Crystal record: WZrRuN3 (P-6)

WZrRuN3 was modelled from TaNbRuN3 (P-6; itself made from TaN by substitution) by replacing Nb by Zr, then replacing Ta by W.

We optimised the atoms and lattice with plane-wave PBEsol in VASP, keeping the symmetry. For comparison we relaxed it with the machine-learned potential PET-OMat-S.

Computing times, on virtual CPUs of a shared server
Method | k-points | One run
PBEsol (VASP) | 8×8×12 | 3.2 min on 1 CPU
r2SCAN (VASP) | 8×8×12 | 9.6 min on 1 CPU
PET-OMat-S | n/a | under 1 s on 1 CPU
One run is the wall time to compute the 6-atom cell from scratch, at fixed geometry with those k-points, plus any analysis of its bands, orbitals and charges, which differs between methods.

A machine-learned potential finds that this structure, once disturbed, distorts and gains at least 104 meV per atom. The density of states is a broadened average over interpolated bands, and can be 20% or more from the value at the Fermi level itself.

data_WZrRuN3
_symmetry_space_group_name_H-M 'P-6'
_symmetry_Int_Tables_number 174
_cell_length_a 5.174
_cell_length_b 5.174
_cell_length_c 2.882
_cell_angle_alpha 90
_cell_angle_beta 90
_cell_angle_gamma 120
loop_
_atom_site_label
_atom_site_fract_x
_atom_site_fract_y
_atom_site_fract_z
N1 0.0126 0.4107 0
Zr1 0 0 0
Ru1 0.6667 0.3333 0.5
W1 0.3333 0.6667 0.5

Property | Method and value
Formation energy (eV/atom) | PBEsol gives −0.359, PET-OMat-S gives −0.209
Volume per atom (Å³) | PBEsol gives 11.14, PET-OMat-S gives 11.57
Density of states at E_F (states/eV per atom) | PBEsol gives 0.70

It has no band gap in PBEsol.

At 0 K, PET-OMat-S finds it unstable, with imaginary vibration at the zone centre (down to 156i cm⁻¹).